Hexagonal Au2CuSn from first principles

The starting structure is that of AuSn (P6_3/mmc), with 1/2 of the Sn replaced by Cu in one ordered arrangement.

Method
GPAW relaxed the cell in PBEsol, with GPAW's PBE PAW data sets, plane waves to 650 eV, Gaussian smearing of 0.1 eV. A copy was also relaxed with the machine-learned potential PET-OMat-S and PBE (VASP).

Computing times, on virtual CPUs of a shared server
Method | k-points | One run
PBEsol (GPAW) | 12×12×7 | 1.9 min on 2 CPUs
PBE (VASP) | 12×12×7 | not given
MS2 (VASP) | 12×12×7 | not given
PET-OMat-S | n/a | under 1 s on 1 CPU
One run is the wall time to compute the 4-atom cell from scratch, at fixed geometry with those k-points, plus any analysis of its bands, orbitals and charges, which differs between methods.

A machine-learned potential finds that this structure, once disturbed, distorts and gains at least 66 meV per atom. The density of states is a broadened average over interpolated bands, and can be 20% or more from the value at the Fermi level itself. The Fermi velocity is from interpolated bands, which at times puts it 10 to 20% too low.

Structure
The crystal is hexagonal (P-6m2). Its primitive cell in extended XYZ format, in Å:
4
Lattice="3.7912 0 0 -1.8956 3.2833 0 0 0 6.2433" pbc="T T T"
Cu 0 2.189 0
Sn 1.896 1.094 3.122
Au 0 0 1.41
Au 0 0 4.834

Properties
Property | Method and value
Formation energy (eV/atom) | PBEsol gives 0.038, PET-OMat-S gives 0.006, PBE gives 0.014
Volume per atom (Å³) | PBEsol gives 19.43, PET-OMat-S gives 20.56, PBE gives 20.44
Density of states at E_F (states/eV per atom) | PBEsol gives 0.35, PBE gives 0.35
Mean Fermi velocity (10⁵ m/s) | PBEsol gives 9.4, PBE gives 9.2

It has no band gap in PBEsol.

Stability
At 0 K, PET-OMat-S finds almost no stiffness against one strain. In PBEsol it is unstable against its elements.